Relaxed structures: PdNiGeSi

Biaxial strain was applied to PdNiGeSi in the (001) plane. Positive strain is tensile. Indices refer to the conventional cell of the ordered crystal (Pmn21). The atoms and the rest of the lattice relaxed, so that the only stress is the imposed one.

PdNiGeSi (Pmn21), -0.8% biaxial strain in the (001) plane, relaxed in PBEsol (VASP):
{"group": "Pmn2_1", "cell": {"a": 3.419, "b": 5.413, "c": 5.965}, "sites": [["Ge", "2a", 0, 0.9212, 0.416], ["Ni", "2a", 0, 0.264, 0.6898], ["Pd", "2a", 0, 0.7493, 0.8131], ["Si", "2a", 0, 0.4386, 0.0812]]}

PdNiGeSi (Pmn21), +0.8% biaxial strain in the (001) plane, relaxed in PBEsol (VASP):
{"group": "Pmn2_1", "cell": {"a": 3.474, "b": 5.5, "c": 5.865}, "sites": [["Ge", "2a", 0, 0.9238, 0.4122], ["Ni", "2a", 0, 0.265, 0.6908], ["Pd", "2a", 0, 0.7485, 0.8143], ["Si", "2a", 0, 0.4365, 0.0827]]}

PdNiGeSi (Pmn21), +1.6% biaxial strain in the (001) plane, relaxed in PBEsol (VASP):
{"group": "Pmn2_1", "cell": {"a": 3.501, "b": 5.544, "c": 5.817}, "sites": [["Ge", "2a", 0, 0.925, 0.4103], ["Ni", "2a", 0, 0.2653, 0.6913], ["Pd", "2a", 0, 0.7481, 0.8149], ["Si", "2a", 0, 0.4356, 0.0836]]}

PdNiGeSi (Pmn21), +1.6% biaxial strain in the (001) plane, other dimensions held, relaxed in PBEsol (VASP):
{"group": "Pmn2_1", "cell": {"a": 3.501, "b": 5.544, "c": 5.914}, "sites": [["Ge", "2a", 0, 0.9254, 0.4124], ["Ni", "2a", 0, 0.264, 0.6917], ["Pd", "2a", 0, 0.7469, 0.813], ["Si", "2a", 0, 0.4379, 0.0829]]}
